Crystal record: Ga7P4As3 (Cm)

Ga7P4As3 was modelled from In7P4As3 (Cm; itself made from InP by substitution) by replacing In by Ga.

PBEsol: plane-wave DFT (VASP), gave the structure
HSE06@PBE: hybrid DFT (GPAW), at the PBEsol geometry
PET-OMAD-S: machine-learned potential, relaxed for itself

Computing times, on virtual CPUs of a shared server
Method | k-points | One run
PBEsol (VASP) | 6×6×3 | not given
r2SCAN (GPAW) | 6×6×3 | 17 min on 4 CPUs
HSE06@PBE (GPAW) | 3×3×2 | 3.7 min on 2 CPUs
PET-OMAD-S | n/a | under 1 s on 1 CPU
One run is the wall time to compute the 14-atom cell from scratch, at fixed geometry with those k-points, plus any analysis of its bands, orbitals and charges, which differs between methods.

The HSE06@PBE k-mesh misses a band edge, which was reached by a step of 0.36 eV along the PBEsol bands. The formation energy's elemental references include orthorhombic P.

The crystal is monoclinic (Cm). Its primitive cell in POSCAR format:
Ga7P4As3
1.0
-3.9142 0 0
1.9571 8.5174 0.0004
0 -3.5786 -8.8785
P As Ga
4 3 7
Direct
0.8602 0.7204 0.319
0.4301 0.8603 0.0362
0.9988 0.9975 0.7485
0.5686 0.1372 0.4666
0.7142 0.4283 0.8934
0.2863 0.5726 0.6045
0.1418 0.2836 0.1815
0.9971 0.9942 0.9945
0.5676 0.1352 0.7126
0.1382 0.2763 0.4334
0.718 0.4359 0.1501
0.2899 0.5797 0.8611
0.86 0.7201 0.5653
0.4294 0.8587 0.2834

At 0 K, PET-OMAD-S finds no imaginary vibration in a supercell of 28 atoms.

Property | PBEsol | HSE06@PBE | PET-OMAD-S
Band gap (eV) | 1.15 | 2.09 | n/a
Formation energy (eV/atom) | −0.360 | n/a | −0.359
Volume per atom (Å³) | 21.14 | n/a | 21.17
Bulk modulus (GPa) | n/a | n/a | 72

In PBEsol the gap is direct; the valence edge is mainly As p and P p; the conduction edge is mainly Ga s and P s. The tight-binding model GFN1-xTB disagrees on the volume per atom, giving 23.08 Å³.